Crystal record: KNa2BP2 (I4/mmm)

The starting structure is a calculated one, made by putting other elements into a structure from the Materials Project or the Crystallography Open Database and relaxing it with the learned potential PET-OMat.

How was it computed?
We optimised the atoms and lattice with plane-wave PBEsol in VASP, keeping the symmetry. We then ran the hybrid HSE06 (Quantum ESPRESSO) on the result. For comparison we relaxed it with the machine-learned potential PET-OMat-S.

Computing times, on virtual CPUs of a shared Intel Xeon server
Method | k-points | One run
PBEsol (VASP) | 6×6×6 | not given
r2SCAN (VASP) | 6×6×6 | not given
TASK (GPAW) | 6×6×6 | 3.4 min on 2 CPUs
HSE06 (Quantum ESPRESSO) | 3×3×3 | not given
r2SCANh (VASP) | 4×4×4 | not given
PET-OMat-S | n/a | under 1 s on 1 CPU
One run is the wall time to compute the 6-atom cell from scratch, at fixed geometry with those k-points, plus any analysis of its bands, orbitals and charges, which differs between methods. Semilocal runs correct the energies, forces and stresses of r2SCANh (VASP) for a coarse k-mesh, and a single run's time leaves them out.

The HSE06 k-mesh misses a band edge, which was reached by a step of 0.11 eV along the PBEsol bands. The formation energy's elemental references include orthorhombic P.

Where are the atoms?
The crystal is tetragonal (I4/mmm). Its primitive cell in JSON:
{"lattice_angstrom": [[-4.8198, 0.0, 0.0], [0.0, 4.8198, 0.0], [2.4099, -2.4099, -6.5696]], "species": ["B", "Na", "Na", "P", "P", "K"], "fractional": [[0.5, 0.5, 0.0], [0.75, 0.25, 0.5], [0.25, 0.75, 0.5], [0.6348, 0.6348, 0.2696], [0.3652, 0.3652, 0.7304], [0.0, 0.0, 0.0]]}

What does the calculation predict?
Method | Band gap (eV) | Formation energy (eV/atom) | Volume per atom (Å³) | Mean static permittivity
PBEsol | 1.74 | −0.296 | 25.44 | 12.2
HSE06 | 2.45 | n/a | n/a | n/a
PET-OMat-S | n/a | −0.366 | 26.29 | n/a

In PBEsol the gap is nearly direct; the valence edge is mainly P p. r2SCAN in the program VASP disagrees on the formation energy, giving −0.489 eV/atom.

What is known of its stability?
At 0 K, PBEsol finds it unstable against strain.